Relaxed structures: Rb7Au5O2

In Rb7Au5O2, one O atom in 4 was replaced by N or F. All runs used one cell of 28 atoms, in which the atoms and the lattice relaxed.

Rb7Au5O2 (Immm), relaxed in PBEsol (doubtful: this method may have relaxed the cell to another structure than the given one):
{"group": "Immm", "cell": {"a": 5.305, "b": 9.867, "c": 16.536}, "sites": [["Au", "2d", 0, 0.5, 0], ["Au", "4i", 0, 0, 0.2262], ["Au", "4j", 0, 0.5, 0.3397], ["O", "4g", 0, 0.2972, 0], ["Rb", "2a", 0, 0, 0], ["Rb", "4h", 0, 0.2412, 0.5], ["Rb", "8l", 0, 0.3092, 0.1671]]}

N substituting for O in Rb7Au5O2 (Immm), 1 in 4, spin-polarized, relaxed in PBEsol (doubtful: the cells may differ in a second way, such as a distortion that only some of them made, so their differences needn't come from the stated change):
28
Lattice="2.7585 4.7214 -8.2918 -2.7585 -4.7214 -8.2918 -11.0752 0.0254 0" pbc="T T T"
Au -7.966 0.048 -13.964
Au -3.138 -0.034 -13.974
Au -5.548 0.021 -12.384
Au -11.058 0.011 -11.377
Rb -2.811 -2.161 -11.207
Rb -8.235 2.174 -11.09
Rb -8.221 -1.819 -11.021
Rb -2.849 1.849 -11.021
Rb -8.307 -4.699 -8.292
Rb -5.573 -2.156 -8.292
Rb -11.024 -2.024 -8.292
N -2.798 -1.972 -8.292
O -8.265 -1.909 -8.292
Au -2.811 -0.057 -8.292
Au -8.267 0.093 -8.292
O -2.811 1.949 -8.292
Rb -0.02 2.032 -8.292
O -8.281 2.087 -8.292
Rb -5.53 2.16 -8.292
Rb -8.325 4.713 -8.292
Rb -8.221 -1.819 -5.562
Rb -2.849 1.849 -5.563
Rb -8.235 2.174 -5.494
Rb -2.811 -2.161 -5.376
Au -11.058 0.011 -5.207
Au -5.548 0.021 -4.2
Au -7.966 0.048 -2.62
Au -3.138 -0.034 -2.609

N substituting for O in Rb7Au5O2 (Immm), 1 in 4, spin-polarized, relaxed in r2SCAN (doubtful: the cells may differ in a second way, such as a distortion that only some of them made, so their differences needn't come from the stated change):
28
Lattice="2.7959 4.7405 -8.3798 -2.7959 -4.7405 -8.3798 -11.2225 0.024 0" pbc="T T T"
Au -8.092 0.034 -14.124
Au -3.148 -0.006 -14.144
Au -5.621 0.017 -12.294
Au -11.21 0.005 -11.465
Rb -2.853 -2.158 -11.33
Rb -8.345 2.17 -11.19
Rb -8.349 -1.897 -11.13
Rb -2.874 1.919 -11.12
Rb -8.413 -4.721 -8.38
Rb -5.643 -2.084 -8.38
Rb -11.181 -2.03 -8.38
N -2.825 -1.981 -8.38
O -8.39 -1.941 -8.38
Au -2.832 -0.038 -8.38
Au -8.39 0.074 -8.38
O -2.834 1.988 -8.38
Rb -0.019 2.034 -8.38
O -8.397 2.082 -8.38
Rb -5.6 2.101 -8.38
Rb -8.441 4.72 -8.38
Rb -8.349 -1.897 -5.63
Rb -2.874 1.919 -5.64
Rb -8.345 2.17 -5.569
Rb -2.853 -2.158 -5.43
Au -11.21 0.005 -5.295
Au -5.621 0.017 -4.465
Au -8.092 0.034 -2.636
Au -3.148 -0.006 -2.615

F substituting for O in Rb7Au5O2 (Immm), 1 in 4, relaxed in PBEsol (doubtful: the cells may differ in a second way, such as a distortion that only some of them made, so their differences needn't come from the stated change):
28
Lattice="2.7788 4.7069 -8.2214 -2.7788 -4.7069 -8.2214 -11.1221 0.0045 0" pbc="T T T"
Au -8.782 0.004 -13.874
Au -2.363 0.07 -13.858
Au -0.004 -0.001 -12.19
Au -5.472 0.004 -11.078
Rb -2.72 2.23 -11.077
Rb -8.392 -2.169 -11.034
Rb -2.664 -1.827 -11.003
Rb -8.383 1.813 -10.953
Rb -11.094 -2.051 -8.221
O -8.382 -2.107 -8.221
Rb -5.625 -2.082 -8.221
F -2.793 -1.962 -8.221
Au -8.37 -0.102 -8.221
Au -2.809 0.13 -8.221
O -8.379 1.897 -8.221
Rb -5.634 2.094 -8.221
O -2.779 2.052 -8.221
Rb 0.034 2.098 -8.221
Rb -8.361 4.557 -8.221
Rb -2.837 4.703 -8.221
Rb -8.383 1.813 -5.49
Rb -8.392 -2.169 -5.409
Rb -2.664 -1.827 -5.44
Au -5.472 0.004 -5.365
Rb -2.72 2.23 -5.366
Au -0.004 -0.001 -4.253
Au -8.782 0.004 -2.569
Au -2.363 0.07 -2.585

F substituting for O in Rb7Au5O2 (Immm), 1 in 4, relaxed in r2SCAN (doubtful: the cells may differ in a second way, such as a distortion that only some of them made, so their differences needn't come from the stated change):
28
Lattice="2.817 4.7269 -8.3082 -2.817 -4.7269 -8.3082 -11.265 -0.0014 0" pbc="T T T"
Au -8.842 0.01 -14.038
Au -2.437 0.052 -14.017
Au -0.023 -0.001 -12.069
Au -5.559 0.001 -11.226
Rb -2.771 2.224 -11.174
Rb -8.499 -2.163 -11.132
Rb -2.733 -1.919 -11.119
Rb -8.476 1.888 -11.066
O -8.478 -2.103 -8.308
Rb -5.698 -2.076 -8.308
Rb -11.23 -2.027 -8.308
F -2.821 -1.999 -8.308
Au -8.464 -0.085 -8.308
Au -2.834 0.112 -8.308
O -8.469 1.925 -8.308
O -2.813 2.042 -8.308
Rb -5.698 2.094 -8.308
Rb 0.046 2.056 -8.308
Rb -8.465 4.589 -8.308
Rb -2.838 4.721 -8.308
Rb -8.476 1.888 -5.55
Rb -8.499 -2.163 -5.484
Rb -2.733 -1.919 -5.497
Au -5.559 0.001 -5.39
Rb -2.771 2.224 -5.443
Au -0.023 -0.001 -4.547
Au -8.842 0.01 -2.579
Au -2.437 0.052 -2.6
